Monoclinic Li3Nb2VCo3Al3 from first principles

Li3Nb2VCo3Al3 was modelled from LiTaCoAl (F-43m) by replacing 66.7% of the Ta by Nb in an ordered pattern, then rearranging the Al and Ta atoms into a pattern of space group Cc, then replacing Ta by V.

How was it computed?
Structure relaxed by r2SCAN in a DFT program. Relaxed separately: the hybrid HSE06 and PBEsol.

Computing times, on virtual CPUs of a shared AMD EPYC server
Method | k-points | One run
r2SCAN | 3×3×3 | 92 s on 1 CPU
PBEsol | 3×3×3 | 58 s on 1 CPU
r2SCAN+rVV10 | 3×3×3 | 60 s on 4 CPUs
CAM-B3LYP | 2×2×2 | 2.4 min on 1 CPU
HSE06 | 2×2×2 | 1.9 min on 1 CPU
One run is the wall time to compute the 24-atom cell from scratch, at fixed geometry with those k-points, plus any analysis of its bands, orbitals and charges, which differs between methods. Semilocal runs correct the energies, forces and stresses of CAM-B3LYP and HSE06 for a coarse k-mesh, and a single run's time leaves them out.

The properties listed below are for a state with no moment on Co. The HSE06 k-mesh is coarse, which can put its gap about 0.05 eV off.

What does the calculation predict?
Property | Method and value
Band gap (eV) | r2SCAN gives 0.21, HSE06 gives 0.64, PBEsol gives 0.02
Formation energy (eV/atom) | r2SCAN gives −0.148, HSE06 gives −0.061, PBEsol gives −0.187
Volume per atom (Å³) | r2SCAN gives 12.93, HSE06 gives 12.73, PBEsol gives 12.79
Bulk modulus (GPa) | r2SCAN gives 137, PBEsol gives 137

CAM-B3LYP typically makes a semiconductor's gap 2.5 eV too wide. The hybrid CAM-B3LYP in a DFT program disagrees on the band gap, giving 3.07 eV.

What is known of its stability?
At 0 K, PBEsol finds no imaginary vibration at the zone centre.

Where are the atoms?
Monoclinic, Cc (No. 9), with a = 7.284 Å, b = 12.509 Å, c = 7.253 Å, β = 110.0°
Li 4a (0.088, 0.0900, 0.496), 4a (0.088, 0.4104, 0.499), 4a (0.076, 0.2506, 0.005)
Al 4a (0.457, 0.5842, 0.124), 4a (0.458, 0.2488, 0.126), 4a (0.209, 0.2498, 0.374)
V 4a (0.460, 0.0870, 0.629)
Co 4a (0.312, 0.4197, 0.239), 4a (0.350, 0.0676, 0.258), 4a (0.334, 0.2382, 0.748)
Nb 4a (0.204, 0.0843, 0.875), 4a (0.215, 0.5840, 0.376)